Computed properties of Be4SiGe (P4/mmm)

This crystal was modelled from Mg4SiGe (P4/mmm) by replacing Mg by Be.

How was it computed?
The geometry is from PBEsol (GPAW, 550 eV cutoff) under symmetry constraints. Values from the machine-learned potential PET-MAD-S 1.6 and BLYP (VASP) follow a separate relaxation.

Computing times, on virtual CPUs of a shared server
Method | k-points | One run
PBEsol (GPAW) | 8×8×6 | 43 s on 2 CPUs
BLYP (VASP) | 8×8×6 | not given
PET-MAD-S 1.6 | n/a | under 1 s on 1 CPU
One run is the wall time to compute the 6-atom cell from scratch, at fixed geometry with those k-points, plus any analysis of its bands, orbitals and charges, which differs between methods.

A machine-learned potential finds that this structure, once disturbed, distorts and gains at least 11 meV per atom. The density of states is a broadened average over interpolated bands, and can be 20% or more from the value at the Fermi level itself.

Where are the atoms?
The crystal is tetragonal (P4/mmm). Its primitive cell in JSON:
{"lattice_angstrom": [[3.7655, 0.0, 0.0], [0.0, 3.7655, 0.0], [0.0, 0.0, 5.3]], "species": ["Be", "Be", "Be", "Be", "Si", "Ge"], "fractional": [[0.5, 0.0, 0.7446], [0.0, 0.5, 0.2554], [0.5, 0.0, 0.2554], [0.0, 0.5, 0.7446], [0.5, 0.5, 0.5], [0.0, 0.0, 0.0]]}

What does the calculation predict?
Property | Method and value
Formation energy (eV/atom) | PBEsol gives 0.220, PET-MAD-S 1.6 gives 0.247, BLYP gives 0.229
Volume per atom (Å³) | PBEsol gives 12.52, PET-MAD-S 1.6 gives 12.43, BLYP gives 13.00
Bulk modulus (GPa) | PET-MAD-S 1.6 gives 97
Density of states at E_F (states/eV per atom) | PBEsol gives 0.10, BLYP gives 0.09

It has no band gap in PBEsol.

What is known of its stability?
At 0 K, PBEsol finds it unstable, with imaginary vibration at the zone centre (down to 97i cm⁻¹). In PBEsol it is unstable against its elements.